Relaxed structures from a DFT study of B on F's site in YOF (R-3m)

They can include metastable forms and reference structures, such as a clean host or a free molecule. Learned potentials proposed many of the starting structures, and made any amorphous part.

A periodic cell (BF21O22Y22, atomic moments summing to 1.4 μB), relaxed in r2SCAN:
66
Lattice="7.5924 -6.5752 0 -7.5924 -2.1917 6.2998 -1.8981 -7.6711 -6.2998" pbc="T T T"
F -0.035 -8.777 -5.619
Y 3.803 -13.152 -4.532
Y 1.869 -9.922 -4.518
Y -1.866 -9.774 -4.508
O 0.005 -10.957 -3.956
O 3.78 -10.973 -3.96
O 1.792 -7.769 -3.958
O -1.912 -7.632 -3.946
O 0.015 -13.144 -2.255
O 5.696 -9.834 -2.315
O -3.821 -6.567 -2.272
O 1.88 -9.87 -2.2
O -1.884 -9.832 -2.243
O -0.006 -6.563 -2.25
Y 0.045 -4.356 -1.769
Y -3.816 -10.955 -1.746
Y -0.022 -10.957 -1.691
Y 3.813 -10.96 -1.687
Y -5.691 -7.692 -1.691
Y 1.858 -7.67 -1.686
Y 5.692 -7.677 -1.727
Y -1.968 -7.612 -1.583
F -5.712 -12.071 -0.681
F -1.93 -12.064 -0.685
F 1.909 -12.077 -0.651
F -3.919 -8.948 -0.74
F -7.618 -8.785 -0.683
F 3.818 -8.741 -0.673
F 1.915 -5.445 -0.683
F -1.77 -5.28 -0.738
F 0.031 -2.205 -0.745
F -0.106 -8.694 -0.564
F -1.908 -14.253 0.695
F -3.83 -11.069 0.712
F -0.004 -10.986 0.673
F -5.75 -7.742 0.732
F 1.913 -7.654 0.683
F 5.74 -7.628 0.659
F 3.805 -4.387 0.675
F -3.785 -4.307 0.735
F 0.102 -4.289 0.713
B -2.934 -7.066 0.92
Y -1.897 -12.096 1.747
Y -3.875 -9.034 1.749
Y 3.768 -8.744 1.737
Y -5.7 -5.468 1.675
Y -1.676 -5.281 1.723
Y -7.618 -8.781 1.773
Y -0.062 -8.732 1.76
Y 1.954 -5.466 1.758
O -3.688 -6.642 2.089
O -1.905 -9.912 2.272
O 1.832 -9.855 2.268
O -7.582 -6.569 2.291
O 3.811 -6.571 2.314
O 0.072 -6.537 2.29
O -1.874 -3.148 2.312
O -5.588 -5.509 3.917
O -3.829 -8.78 3.996
O -0.028 -8.75 4.014
O -1.894 -5.471 3.969
O -3.857 -2.22 3.98
Y -5.705 -3.298 4.547
Y -3.751 -6.593 4.551
Y 0.012 -6.573 4.578
F -1.911 -7.64 5.601

A periodic cell (BF21O22Y22, atomic moments summing to 1.5 μB), relaxed in r2SCAN:
66
Lattice="7.5924 -6.5752 0 -7.5924 -2.1917 6.2998 -1.8981 -7.6711 -6.2998" pbc="T T T"
F -0.036 -8.775 -5.654
Y 3.814 -13.153 -4.566
Y 1.87 -9.921 -4.561
Y -1.859 -9.766 -4.543
O 0.009 -10.953 -3.992
O 3.784 -10.977 -3.999
O 1.787 -7.776 -3.988
O -1.901 -7.624 -3.983
O 0.036 -13.135 -2.281
O -1.876 -9.825 -2.278
O 5.708 -9.849 -2.347
O -3.803 -6.568 -2.288
O 0.005 -6.557 -2.288
O 1.889 -9.873 -2.243
Y -3.818 -10.938 -1.775
Y 5.7 -7.682 -1.767
Y 0.056 -4.359 -1.806
Y -0.01 -10.954 -1.721
Y 3.824 -10.955 -1.732
Y -5.685 -7.69 -1.732
Y 1.863 -7.673 -1.716
Y -1.939 -7.616 -1.628
F -3.918 -8.915 -0.765
F -1.786 -5.289 -0.765
F 0.05 -2.195 -0.822
F -5.724 -12.065 -0.725
F -1.926 -12.057 -0.723
F 1.937 -12.08 -0.682
F -7.616 -8.785 -0.727
F 3.823 -8.744 -0.706
F 1.924 -5.437 -0.715
F -0.075 -8.699 -0.615
F 0.005 -10.992 0.633
F 1.915 -7.636 0.649
F 5.763 -7.623 0.61
F 3.817 -4.38 0.63
F -1.9 -14.253 0.656
F -3.839 -11.07 0.663
F -5.722 -7.746 0.693
F -3.759 -4.326 0.697
F 0.101 -4.26 0.658
B -2.641 -7.229 0.992
Y -5.679 -5.46 1.631
Y -1.884 -12.103 1.707
Y -3.882 -9.049 1.718
Y -7.606 -8.777 1.727
Y -0.13 -8.682 1.714
Y 3.755 -8.743 1.696
Y 1.965 -5.456 1.72
Y -1.666 -5.248 1.69
O -3.604 -6.68 1.954
O -1.912 -9.952 2.249
O 1.84 -9.854 2.226
O -7.569 -6.572 2.249
O 3.823 -6.566 2.275
O 0.1 -6.488 2.27
O -1.874 -3.121 2.282
O -5.559 -5.527 3.856
O -1.899 -5.449 3.93
O -3.854 -2.21 3.943
O -3.827 -8.777 3.958
O -0.04 -8.728 3.96
Y -3.734 -6.595 4.521
Y 0.02 -6.558 4.538
Y -5.707 -3.295 4.48
F -1.902 -7.632 5.564

A periodic cell (BF21O22Y22, charge -1, atomic moments summing to 0.9 μB), relaxed in r2SCAN:
66
Lattice="7.5924 -6.5752 0 -7.5924 -2.1917 6.2998 -1.8981 -7.6711 -6.2998" pbc="T T T"
F -0.012 -8.79 -5.626
Y -1.897 -9.9 -4.572
Y 1.897 -9.871 -4.551
Y 3.807 -13.128 -4.541
O 0.028 -10.945 -3.991
O 3.807 -10.926 -3.99
O -1.913 -7.68 -3.986
O 1.758 -7.72 -3.991
O 0.034 -13.131 -2.266
O -1.867 -9.859 -2.274
O 5.706 -9.832 -2.299
O 3.644 -6.666 -2.256
O -3.785 -6.544 -2.28
O -0.031 -6.545 -2.288
O 1.901 -9.881 -2.244
O -5.612 -9.842 -2.238
Y -3.748 -10.98 -1.732
Y 0.002 -10.982 -1.712
Y 3.823 -10.924 -1.691
Y -5.692 -7.656 -1.734
Y -1.9 -7.668 -1.731
Y 1.841 -7.687 -1.712
Y 0.01 -4.356 -1.701
F -5.641 -12.083 -0.651
F -7.585 -8.759 -0.665
F 3.854 -8.784 -0.666
F 1.898 -5.484 -0.655
F -0.013 -2.197 -0.662
F 1.91 -12.05 -0.645
F -1.877 -12.029 -0.637
F -3.742 -8.683 -0.63
F -0.042 -8.708 -0.632
F -1.872 -5.585 -0.61
F -1.918 -14.229 0.701
F -3.817 -10.911 0.716
F 0.03 -10.897 0.706
F -5.782 -7.679 0.672
F 2.02 -7.693 0.655
F 5.731 -7.655 0.692
F -3.727 -4.399 0.663
F 0.033 -4.369 0.681
F 3.853 -4.385 0.681
Y -1.9 -12.029 1.75
Y -7.662 -8.751 1.736
Y 3.923 -8.804 1.741
Y -4.026 -8.731 1.691
Y 0.274 -8.717 1.712
Y -5.724 -5.442 1.749
Y 1.99 -5.429 1.716
Y -1.875 -5.742 1.787
O -1.883 -9.758 2.249
O 2.076 -9.895 2.323
B -1.88 -8.255 2.32
O -7.621 -6.552 2.293
O 3.842 -6.58 2.307
O -3.962 -6.522 2.258
O 0.224 -6.515 2.252
O -1.844 -3.305 2.316
O 0.199 -8.863 4.043
O -5.696 -5.504 4.05
O -1.865 -5.452 4.037
Y -1.871 -9.743 4.53
Y -3.727 -6.672 4.476
Y -0.019 -6.676 4.474
Y -5.591 -3.337 4.613
F -1.871 -7.692 5.654

A periodic cell (BF21O22Y22, charge -1, atomic moments summing to 0.7 μB), relaxed in r2SCAN:
66
Lattice="7.5924 -6.5752 0 -7.5924 -2.1917 6.2998 -1.8981 -7.6711 -6.2998" pbc="T T T"
F -0.051 -8.788 -5.635
Y 3.81 -13.166 -4.528
Y 1.866 -9.917 -4.542
Y -1.881 -9.775 -4.501
O 3.784 -10.986 -3.972
O 0.003 -10.949 -3.963
O 1.756 -7.777 -3.967
O -1.913 -7.64 -3.953
O 5.708 -9.858 -2.32
O 0.046 -13.127 -2.242
O 1.892 -9.877 -2.233
O -1.889 -9.846 -2.236
O -3.813 -6.577 -2.244
O -0.009 -6.565 -2.24
Y -3.836 -10.947 -1.757
Y 0.046 -4.375 -1.772
Y -0.013 -10.951 -1.689
Y 3.821 -10.961 -1.704
Y -5.698 -7.7 -1.705
Y 1.856 -7.679 -1.699
Y 5.696 -7.696 -1.736
Y -1.962 -7.627 -1.501
F -3.993 -8.942 -0.779
F -1.817 -5.25 -0.761
F 0.037 -2.205 -0.78
F -5.733 -12.068 -0.71
F -1.921 -12.07 -0.686
F 1.931 -12.068 -0.657
F -7.628 -8.792 -0.692
F 3.809 -8.763 -0.677
F 1.924 -5.441 -0.691
F -0.04 -8.74 -0.612
F 5.746 -7.629 0.636
F -1.905 -14.265 0.694
F -3.838 -11.084 0.683
F -0.009 -11.011 0.661
F -5.736 -7.726 0.703
F 1.898 -7.633 0.671
F 3.816 -4.38 0.663
F -3.777 -4.345 0.713
F 0.103 -4.274 0.687
B -2.515 -7.314 1.017
Y -1.881 -12.112 1.739
Y -3.84 -9.046 1.74
Y 3.731 -8.763 1.722
Y -0.203 -8.646 1.71
Y -5.661 -5.484 1.659
Y 1.971 -5.451 1.747
Y -1.653 -5.305 1.731
Y -7.62 -8.794 1.771
O -3.548 -6.716 2.012
O 1.825 -9.878 2.24
O -1.92 -9.99 2.31
O -7.57 -6.587 2.283
O 3.818 -6.574 2.301
O 0.134 -6.476 2.343
O -1.906 -3.106 2.311
O -5.572 -5.537 3.884
O -3.824 -8.799 4.014
O -0.055 -8.733 3.986
O -1.88 -5.463 3.993
O -3.896 -2.22 3.958
Y -3.723 -6.613 4.492
Y -5.731 -3.309 4.485
Y 0.027 -6.562 4.58
F -1.904 -7.641 5.602

A periodic cell (BF43O44Y44, charge -4), relaxed in r2SCAN:
132
Lattice="-1.8981 -1.0959 12.5995 -11.3886 2.1917 -6.2998 3.7962 -10.9587 -6.2998" pbc="T T T"
O -7.59 -8.776 -10.392
O -7.592 -4.336 -8.651
O -5.646 -7.652 -8.611
Y -3.803 -8.776 -8.031
Y -5.7 -5.496 -8.033
Y -7.59 -8.776 -7.822
F -7.586 -6.309 -7.085
F -1.894 -9.875 -6.987
F -3.763 -6.555 -6.987
F -9.473 -3.326 -6.952
B -7.593 -8.768 -5.599
F -0.009 -8.76 -5.606
F -3.736 -8.74 -5.617
F -9.533 -5.465 -5.592
F -1.881 -5.456 -5.607
F -5.634 -5.449 -5.616
F -7.574 -2.191 -5.636
F -9.454 1.062 -5.588
Y -1.913 -9.864 -4.556
Y -5.841 -9.777 -4.646
Y -7.592 -6.747 -4.634
Y -5.686 -3.318 -4.565
Y -7.564 -0.024 -4.578
Y 1.916 -9.88 -4.541
Y -3.781 -6.57 -4.539
Y 0.003 -6.578 -4.54
Y -9.466 -3.313 -4.548
O -1.874 -7.667 -3.984
O 1.893 -7.669 -4.004
O -3.77 -4.368 -3.986
O -7.578 -4.306 -3.99
O -9.463 -1.111 -4.012
O -5.652 -1.124 -4.038
O -5.522 -7.573 -3.863
O -7.515 -0.041 -2.354
O -1.899 -9.844 -2.279
O 1.855 -9.848 -2.309
O 0.006 -6.576 -2.266
O -9.5 -3.309 -2.275
O -5.663 -3.303 -2.282
O -1.862 -3.3 -2.266
O -11.379 -0.06 -2.313
O -3.792 0.01 -2.282
O -5.676 -9.868 -2.224
O -7.588 -6.571 -2.212
O -3.712 -6.532 -2.213
Y -7.584 -4.409 -1.765
Y -5.671 -1.114 -1.759
Y -1.866 -1.086 -1.754
Y -9.479 -7.682 -1.723
Y -5.696 -7.68 -1.732
Y -1.885 -7.669 -1.712
Y 1.908 -7.692 -1.719
Y -3.763 -4.377 -1.724
Y 0.023 -4.392 -1.706
Y -9.48 -1.103 -1.736
F -9.254 0.958 -0.808
F -3.77 -8.764 -0.66
F -0.021 -8.757 -0.668
F -9.513 -5.466 -0.677
F -5.666 -5.466 -0.663
F -7.567 -2.197 -0.698
F -3.776 -2.203 -0.693
F 0.008 -2.216 -0.656
F -7.585 -8.772 -0.626
F -1.852 -5.461 -0.63
F -5.667 -1.109 0.646
F -0.054 -10.944 0.684
F -5.676 -7.669 0.721
F -1.914 -7.652 0.705
F -9.504 -7.647 0.713
F -7.602 -4.398 0.666
F -3.785 -4.387 0.696
F 0.021 -4.392 0.715
F -9.482 -1.142 0.666
F -1.917 -1.114 0.688
Y -3.796 -8.774 1.741
Y -9.494 -5.473 1.727
Y -5.705 -5.489 1.726
Y -7.607 -2.172 1.715
Y -3.808 -2.197 1.723
Y -7.609 -8.789 1.753
Y -0.005 -8.769 1.766
Y -1.891 -5.476 1.755
Y -11.39 -2.194 1.751
Y 0.016 -2.179 1.757
O -5.722 -3.305 2.25
O -5.677 -9.881 2.286
O -1.92 -9.867 2.31
O -7.595 -6.571 2.28
O -3.796 -6.571 2.298
O -0.01 -6.562 2.317
O -9.484 -3.284 2.273
O -1.903 -3.291 2.287
O -7.51 -0.047 2.298
O -3.805 -0.01 2.283
O 1.731 -9.777 2.445
O -11.385 -0.19 2.436
O -3.859 -2.23 3.942
O -3.795 -8.757 4.013
O -5.692 -5.477 3.995
O -1.909 -5.486 4.019
O -7.6 -2.21 3.999
O -0.079 -8.73 4.086
O -11.38 -2.272 4.077
Y -5.71 -3.29 4.541
Y -7.605 0.004 4.528
Y -1.907 -9.862 4.584
Y -3.804 -6.57 4.571
Y -0.009 -6.575 4.584
Y -9.487 -3.298 4.558
Y -1.893 -3.278 4.571
Y -11.379 0.009 4.571
Y -3.796 -0.003 4.568
F -2.133 -1.235 5.498
F -0.025 -10.959 5.638
F -7.596 -4.394 5.6
F -3.808 -4.387 5.6
F -0.006 -4.415 5.616
F -9.463 -1.118 5.614
F -5.702 -1.114 5.599
F -1.946 -7.654 5.653
F -5.689 -3.312 6.942
F -0.018 -6.602 6.99
F -1.908 -3.35 6.982
F -7.58 -0.002 6.981
Y -5.662 -1.107 8.032
Y -1.749 -1.014 7.964
Y -3.776 -4.368 8.05
O -1.897 -5.501 8.62
O -3.862 -2.239 8.613
O -1.899 -1.105 10.387

A periodic cell (BF43O44Y44, charge -2, atomic moments summing to 1.4 μB), relaxed in r2SCAN:
132
Lattice="-1.8981 -1.0959 12.5995 -11.3886 2.1917 -6.2998 3.7962 -10.9587 -6.2998" pbc="T T T"
O -7.596 -8.77 -10.408
O -5.687 -7.671 -8.622
O -7.594 -4.349 -8.641
Y -7.595 -8.771 -8.02
Y -3.806 -8.778 -8.046
Y -5.709 -5.488 -8.045
F -7.591 -6.417 -7.093
F -1.91 -9.862 -6.992
F -3.795 -6.571 -6.998
F -9.482 -3.319 -6.97
B -7.595 -8.77 -5.591
F -3.783 -8.753 -5.614
F -0.011 -8.764 -5.62
F -9.499 -5.484 -5.602
F -5.681 -5.473 -5.616
F -1.898 -5.462 -5.62
F -7.584 -2.193 -5.631
F -9.463 1.072 -5.615
Y -1.919 -9.862 -4.567
Y 1.896 -9.868 -4.576
Y -5.769 -9.816 -4.555
Y -3.782 -6.564 -4.556
Y -0.004 -6.576 -4.562
Y -9.479 -3.305 -4.561
Y -5.693 -3.308 -4.57
Y -7.574 -0.014 -4.583
Y -7.595 -6.662 -4.545
O -1.887 -7.669 -4.004
O 1.891 -7.669 -4.018
O -3.783 -4.37 -4.003
O -7.588 -4.341 -3.991
O -9.478 -1.104 -4.02
O -5.667 -1.114 -4.034
O -5.569 -7.594 -3.917
O -5.689 -9.861 -2.256
O -1.898 -9.854 -2.29
O 1.886 -9.864 -2.32
O 0.004 -6.577 -2.286
O -9.502 -3.289 -2.287
O -5.681 -3.291 -2.289
O -1.882 -3.294 -2.281
O -11.388 -0.013 -2.321
O -7.544 -0.026 -2.345
O -3.8 0.009 -2.289
O -7.593 -6.575 -2.25
O -3.741 -6.547 -2.246
Y -7.593 -4.385 -1.751
Y -5.684 -1.103 -1.755
Y -9.503 -7.664 -1.728
Y -5.685 -7.666 -1.733
Y -1.886 -7.671 -1.727
Y 1.911 -7.681 -1.737
Y -3.781 -4.379 -1.734
Y 0.009 -4.393 -1.725
Y -9.486 -1.088 -1.746
Y -1.893 -1.093 -1.747
F -9.334 1.01 -0.796
F -7.593 -8.768 -0.665
F -3.785 -8.766 -0.678
F -0.001 -8.768 -0.684
F -9.506 -5.463 -0.693
F -5.684 -5.471 -0.682
F -1.872 -5.468 -0.658
F -7.59 -2.187 -0.701
F -3.793 -2.198 -0.699
F 0 -2.2 -0.678
F -0.016 -10.956 0.686
F -5.689 -7.668 0.694
F -1.911 -7.662 0.687
F -9.502 -7.644 0.684
F -7.603 -4.387 0.666
F -3.796 -4.384 0.683
F 0.011 -4.385 0.693
F -9.493 -1.103 0.673
F -5.691 -1.099 0.658
F -1.925 -1.109 0.673
Y -7.599 -8.775 1.719
Y -3.801 -8.77 1.731
Y -0.016 -8.76 1.748
Y -9.494 -5.471 1.719
Y -5.705 -5.481 1.722
Y -1.899 -5.475 1.737
Y -11.393 -2.199 1.738
Y -7.609 -2.175 1.719
Y -3.813 -2.194 1.718
Y 0.004 -2.192 1.724
O -5.688 -9.869 2.276
O -1.916 -9.863 2.293
O -7.596 -6.574 2.274
O -3.801 -6.572 2.285
O -0.011 -6.564 2.297
O -9.491 -3.28 2.272
O -5.721 -3.297 2.257
O -1.906 -3.288 2.278
O -7.556 -0.021 2.301
O -3.81 -0.002 2.276
O 1.769 -9.792 2.387
O -11.389 -0.139 2.379
O -3.802 -8.759 4.001
O -5.698 -5.479 3.992
O -1.914 -5.479 4.004
O -11.389 -2.244 4.048
O -7.596 -2.2 4
O -3.845 -2.218 3.953
O -0.06 -8.736 4.054
Y -5.708 -3.293 4.545
Y -7.595 0.001 4.546
Y -1.913 -9.857 4.569
Y -3.808 -6.572 4.561
Y -0.014 -6.564 4.57
Y -9.491 -3.294 4.555
Y -1.907 -3.274 4.556
Y -11.385 -0.006 4.567
Y -3.795 -0.01 4.555
F -2.053 -1.183 5.502
F -0.016 -10.957 5.617
F -1.936 -7.656 5.632
F -7.598 -4.397 5.6
F -3.801 -4.38 5.6
F -0.014 -4.382 5.605
F -9.473 -1.107 5.604
F -5.693 -1.102 5.601
F -0.014 -6.585 6.976
F -5.693 -3.299 6.952
F -1.907 -3.299 6.986
F -7.585 -0.002 6.976
Y -3.787 -4.367 8.036
Y -5.674 -1.101 8.028
Y -1.827 -1.05 8.051
O -1.904 -5.491 8.598
O -3.837 -2.215 8.61
O -1.901 -1.096 10.35

A periodic cell (BF43O44Y44, atomic moments summing to 1.4 μB), relaxed in r2SCAN:
132
Lattice="-1.8981 -1.0959 12.5995 -11.3886 2.1917 -6.2998 3.7962 -10.9587 -6.2998" pbc="T T T"
O -7.607 -8.751 -10.28
O -5.703 -7.662 -8.574
O -7.583 -4.339 -8.627
Y -5.677 -5.45 -8.07
Y -3.807 -8.74 -8.015
Y -7.653 -8.725 -7.93
F -1.886 -9.842 -6.979
F -3.787 -6.549 -6.989
F -7.488 -6.391 -7.039
F -9.473 -3.287 -6.966
F 0.012 -8.771 -5.611
F -3.787 -8.745 -5.621
F -1.861 -5.506 -5.625
F -9.447 -5.431 -5.566
F -5.601 -5.378 -5.605
F -7.584 -2.134 -5.623
F -9.503 1.115 -5.605
B -8.427 -8.278 -5.303
Y -1.913 -9.862 -4.556
Y -3.734 -6.573 -4.554
Y -7.367 -6.346 -4.556
Y -9.499 -3.247 -4.559
Y 1.901 -9.869 -4.55
Y -5.792 -9.801 -4.549
Y 0.027 -6.598 -4.55
Y -5.658 -3.202 -4.542
Y -7.612 0.03 -4.548
O -1.87 -7.677 -3.993
O 1.918 -7.68 -3.999
O -5.612 -7.608 -4.002
O -3.789 -4.383 -3.98
O -7.561 -4.218 -3.977
O -9.501 -1.067 -3.994
O -5.711 -1.046 -3.979
O -1.899 -9.866 -2.28
O 1.877 -9.856 -2.277
O -5.735 -9.831 -2.293
O -3.762 -6.568 -2.267
O 0.023 -6.599 -2.267
O -7.583 -6.532 -2.311
O -9.506 -3.267 -2.28
O -1.888 -3.314 -2.253
O -5.666 -3.249 -2.263
O -11.401 0.017 -2.265
O -7.63 0.036 -2.254
O -3.801 0.018 -2.274
Y -9.431 -7.701 -1.744
Y -5.676 -7.652 -1.726
Y -1.882 -7.68 -1.72
Y 1.934 -7.668 -1.715
Y -3.788 -4.383 -1.71
Y 0.01 -4.401 -1.71
Y -7.591 -4.329 -1.713
Y -9.52 -1.073 -1.714
Y -5.709 -1.057 -1.71
Y -1.926 -1.113 -1.697
F -7.597 -8.758 -0.695
F -3.802 -8.762 -0.686
F 0.02 -8.789 -0.662
F -9.481 -5.487 -0.703
F -5.696 -5.467 -0.691
F -1.881 -5.495 -0.661
F -7.595 -2.171 -0.685
F -3.8 -2.175 -0.668
F -0.001 -2.186 -0.669
F -9.59 1.169 -0.597
F -0.023 -11.019 0.729
F -9.484 -7.67 0.656
F -5.699 -7.667 0.678
F -1.881 -7.69 0.685
F -7.6 -4.371 0.673
F -3.794 -4.383 0.688
F 0.006 -4.374 0.702
F -9.505 -1.089 0.67
F -5.708 -1.074 0.694
F -1.905 -1.09 0.699
Y -3.8 -8.768 1.736
Y 0.021 -8.774 1.677
Y -9.484 -5.475 1.724
Y -5.691 -5.469 1.721
Y -1.893 -5.486 1.729
Y -11.376 -2.247 1.738
Y -7.61 -2.157 1.731
Y -3.813 -2.191 1.737
Y -7.612 -8.769 1.759
Y -0.012 -2.163 1.764
O 2.069 -9.961 2.054
O -5.702 -9.844 2.303
O -1.885 -9.844 2.287
O -7.588 -6.57 2.274
O -3.794 -6.581 2.277
O 0.002 -6.591 2.279
O -9.483 -3.279 2.279
O -5.723 -3.28 2.269
O -1.902 -3.293 2.29
O -11.397 -0.094 2.298
O -7.632 0.038 2.291
O -3.803 -0.002 2.302
O 0.113 -8.826 3.921
O -3.789 -8.767 4.011
O -5.675 -5.467 3.984
O -1.889 -5.512 3.996
O -11.388 -2.214 4.028
O -7.602 -2.165 3.999
O -3.838 -2.219 3.978
Y 0.021 -6.597 4.542
Y -1.916 -3.316 4.537
Y -1.867 -9.863 4.552
Y -3.788 -6.577 4.552
Y -9.484 -3.278 4.567
Y -5.709 -3.282 4.551
Y -11.396 -0.019 4.573
Y -7.61 0.022 4.556
Y -3.799 -0.025 4.579
F 0.015 -10.952 5.613
F -1.84 -7.706 5.581
F -7.598 -4.358 5.601
F -3.813 -4.4 5.612
F -0.019 -4.403 5.611
F -2.016 -1.272 5.558
F -9.5 -1.059 5.612
F -5.713 -1.096 5.617
F 0.009 -6.599 6.977
F -1.931 -3.412 7
F -5.713 -3.286 6.977
F -7.602 0.014 6.992
Y -1.978 -1.394 8.049
Y -5.712 -1.081 8.042
Y -3.814 -4.453 8.058
O -1.893 -5.522 8.621
O -3.912 -2.294 8.634
O -1.924 -1.116 10.294

A periodic cell (BF43O44Y44, charge +2), relaxed in r2SCAN:
132
Lattice="-1.8981 -1.0959 12.5995 -11.3886 2.1917 -6.2998 3.7962 -10.9587 -6.2998" pbc="T T T"
O -7.601 -8.752 -10.28
O -5.715 -7.673 -8.564
O -7.588 -4.414 -8.563
Y -7.603 -8.78 -7.986
Y -3.799 -8.764 -8.031
Y -5.683 -5.479 -8.049
F -1.937 -9.824 -6.953
F -3.808 -6.578 -6.99
F -7.591 -6.578 -6.876
F -9.486 -3.354 -6.926
F -1.863 -5.521 -5.656
F -7.579 -2.074 -5.651
F 0.015 -8.779 -5.627
F -9.496 1.139 -5.617
F -3.896 -8.729 -5.483
F -9.534 -5.472 -5.501
F -5.648 -5.46 -5.506
B -7.581 -8.503 -4.818
Y -3.678 -6.528 -4.666
Y -1.887 -9.881 -4.566
Y 1.901 -9.866 -4.558
Y 0.039 -6.606 -4.572
Y -7.586 -6.046 -4.58
Y -9.562 -3.153 -4.567
Y -5.624 -3.141 -4.557
Y -7.595 0.039 -4.569
O -6.375 -7.922 -4.369
O -8.789 -7.917 -4.349
O -1.877 -7.658 -4.038
O 1.922 -7.688 -4
O -3.758 -4.372 -4.031
O -7.591 -4.044 -3.97
O -9.519 -1.036 -4.017
O -5.667 -1.016 -3.995
O -3.962 -6.664 -2.477
O -5.677 -9.815 -2.369
O 1.911 -9.865 -2.264
O -1.9 -9.846 -2.299
O 0 -6.612 -2.292
O -7.58 -6.423 -2.344
O -9.519 -3.251 -2.283
O -1.884 -3.302 -2.278
O -5.644 -3.237 -2.282
O -11.403 0.008 -2.283
O -7.596 0.012 -2.297
O -3.776 0.048 -2.277
Y -1.936 -7.682 -1.786
Y -3.804 -4.375 -1.759
Y -9.416 -7.679 -1.698
Y -5.761 -7.68 -1.696
Y 1.897 -7.683 -1.741
Y -0.009 -4.417 -1.734
Y -7.581 -4.265 -1.677
Y -9.507 -1.071 -1.736
Y -1.891 -1.091 -1.735
Y -5.675 -1.047 -1.713
F -1.995 -5.547 -0.757
F -7.589 -8.764 -0.732
F -0.007 -8.77 -0.687
F -3.819 -8.721 -0.699
F -9.489 -5.475 -0.689
F -5.663 -5.473 -0.696
F -7.561 -2.156 -0.678
F -3.763 -2.175 -0.697
F 0.01 -2.15 -0.709
F -9.484 1.076 -0.67
F -9.451 -7.676 0.649
F -5.733 -7.673 0.639
F -0.055 -4.355 0.644
F -1.907 -7.662 0.661
F -7.574 -4.387 0.676
F -3.795 -4.363 0.671
F -9.479 -1.197 0.664
F -5.653 -1.095 0.681
F -1.894 -1.062 0.682
F 0.117 -10.891 0.844
Y -0.124 -8.682 1.639
Y -3.827 -8.758 1.732
Y -9.473 -5.499 1.743
Y -5.687 -5.475 1.729
Y -1.937 -5.443 1.716
Y -3.792 -2.184 1.732
Y -0.025 -2.146 1.731
Y -9.481 0.851 1.678
Y -7.607 -8.771 1.767
Y -11.372 -2.319 1.75
Y -7.554 -2.24 1.765
O -5.706 -9.836 2.307
O -1.917 -9.812 2.278
O -7.582 -6.577 2.299
O -3.81 -6.576 2.267
O -0.043 -6.527 2.268
O -9.453 -3.332 2.32
O -5.675 -3.3 2.301
O -1.9 -3.271 2.287
O -11.381 -0.205 2.342
O -7.541 -0.078 2.292
O -3.788 0.01 2.312
O 0.175 -8.836 3.834
O -3.79 -8.766 4.015
O -5.69 -5.485 4.006
O -1.908 -5.483 3.985
O -3.797 -2.191 4.014
O -11.387 -2.282 4.06
O -7.57 -2.203 4.056
Y -1.861 -9.849 4.548
Y -3.785 -6.573 4.535
Y 0.02 -6.567 4.532
Y -9.475 -3.308 4.598
Y -5.676 -3.294 4.582
Y -1.901 -3.303 4.553
Y -11.385 -0.048 4.555
Y -7.585 0.007 4.566
Y -3.784 -0.002 4.565
F -1.801 -7.71 5.546
F 0.045 -10.908 5.603
F -3.809 -4.404 5.617
F -0.018 -4.411 5.611
F -1.917 -1.119 5.633
F -9.498 -1.02 5.573
F -7.588 -4.426 5.661
F -5.632 -1.027 5.659
F 0.018 -6.62 6.98
F -1.904 -3.372 6.969
F -5.695 -3.241 6.971
F -7.602 0.032 6.975
Y -3.782 -4.407 8.04
Y -1.889 -1.329 7.979
Y -5.67 -1.053 8.039
O -1.903 -5.529 8.593
O -3.837 -2.248 8.597
O -1.897 -1.054 10.238
